Crystal record: InGaNb2O8 (P2)

InGaNb2O8 was derived from InNbO4 (P2/c) by replacing 50% of the In by Ga in an ordered pattern.

Method
Structure relaxed by r2SCAN in the program VASP. Also run on that structure: the hybrid HSE06 (VASP). Relaxed separately: PBEsol (VASP).

Computing times, on virtual CPUs of a shared Intel Xeon server
Method | k-points | One run
r2SCAN (VASP) | 5×4×5 | 6.2 min on 1 CPU
PBEsol (VASP) | 5×4×5 | 2.9 min on 1 CPU
LAK (VASP) | 5×4×5 | 8.2 min on 1 CPU
OFR2 (VASP) | 5×4×5 | 1.9 min on 2 CPUs
HSE06 (VASP) | 3×2×3 | 5.4 min on 8 CPUs
DD-RSH-CAM (VASP) | 3×2×3 | 7 min on 8 CPUs
One run is the wall time to compute the 12-atom cell from scratch, at fixed geometry with those k-points, plus any analysis of its bands, orbitals and charges, which differs between methods. One run of DD-RSH-CAM (VASP) leaves out the run for its permittivity.

Properties
Band gap (eV): r2SCAN gives 3.64, HSE06 gives 4.72, PBEsol gives 3.16
Formation energy (eV/atom): r2SCAN gives −2.570, PBEsol gives −2.384
Volume per atom (Å³): r2SCAN gives 11.39, PBEsol gives 11.33
Mean static permittivity: PBEsol gives 24.4
Bulk modulus (GPa): r2SCAN gives 197, PBEsol gives 189
Harmonic-mean electron mass (m_e): r2SCAN gives 1.388, PBEsol gives 1.214

In r2SCAN the gap is indirect; the valence edge is mainly O p.

Stability
At 0 K, PBEsol finds no imaginary vibration at the zone centre. Its r2SCAN energy of mixing from InNbO4 and GaNbO4 in the P2/c structure is +15 meV/atom.

Structure
data_InGaNb2O8
_symmetry_space_group_name_H-M 'P2'
_symmetry_Int_Tables_number 3
_cell_length_a 4.725
_cell_length_b 5.712
_cell_length_c 5.064
_cell_angle_alpha 90
_cell_angle_beta 90.19
_cell_angle_gamma 90
loop_
_atom_site_label
_atom_site_fract_x
_atom_site_fract_y
_atom_site_fract_z
O1 0.7679 0.1254 0.1762
O2 0.2371 0.8902 0.3541
O3 0.2674 0.3842 0.3213
O4 0.7088 0.6018 0.1798
Nb1 0.5 0.6771 0.5
Nb2 0.5 0.3163 0
Ga1 0 0.1748 0.5
In1 0 0.8284 0